Crystal record: Ti3Mn3Cr2 (R-3m)

Ti3Mn3Cr2 was built from V3Cr5 (Im-3m) by replacing V by Ti, then replacing 60% of the Cr by Mn in an ordered pattern.

VASP relaxed the cell in PBEsol, with PBE PAW potentials (Ti_sv, Cr_pv, Mn_pv), a 500 eV cutoff, Gaussian smearing of 0.1 eV. That geometry also served for mTASK (VASP). A copy was also relaxed with the machine-learned potential MACE-MPA-0.

Computing times, on virtual CPUs of a shared Intel Xeon server
Method | k-points | One run
PBEsol (VASP) | 10×10×10 | 97 s on 4 CPUs
mTASK (VASP) | 10×10×10 | 31 min on 2 CPUs
r2SCAN (VASP) | 10×10×10 | 85 s on 16 CPUs
MACE-MPA-0 | n/a | under 1 s on 1 CPU
One run is the wall time to compute the 8-atom cell from scratch, at fixed geometry with those k-points, plus any analysis of its bands, orbitals and charges, which differs between methods.

The properties listed below are for a state with no moment on Cr or Mn. The formation energy's elemental references include antiferromagnetic fcc Mn. mTASK is a more strongly nonlocal form of the meta-GGA TASK, made for the gaps of low-dimensional materials. The density of states is a broadened average over interpolated bands, and can be 20% or more from the value at the Fermi level itself.

Property | PBEsol | MACE-MPA-0 | mTASK
Formation energy (eV/atom) | −0.169 | −0.147 | n/a
Volume per atom (Å³) | 12.23 | 12.97 | n/a
Bulk modulus (GPa) | n/a | 178 | n/a
Density of states within 0.4 eV of E_F (states/eV per atom) | 0.99 | n/a | 0.87

It has no band gap in PBEsol, and the states at the Fermi level are mainly Mn d and Cr d. r2SCAN in the program VASP disagrees on the formation energy, giving 0.093 eV/atom.

At 0 K, MACE-MPA-0 finds no imaginary vibration in a supercell of 64 atoms. Its PBEsol energy of mixing from Ti3Cr5 and Ti3Mn5 in the Im-3m structure is −65 meV/atom.

The crystal is trigonal (R-3m). Its primitive cell in JSON:
{"lattice_angstrom": [[-2.9026, 2.9231, 2.9026], [2.9231, -2.9026, 2.9026], [2.8821, 2.8821, -2.8821]], "species": ["Ti", "Ti", "Ti", "Cr", "Cr", "Mn", "Mn", "Mn"], "fractional": [[0.0, 0.5, 0.5], [0.5, 0.0, 0.5], [0.5, 0.5, 0.0], [0.0, 0.0, 0.0], [0.0, 0.0, 0.5], [0.5, 0.5, 0.5], [0.5, 0.0, 0.0], [0.0, 0.5, 0.0]]}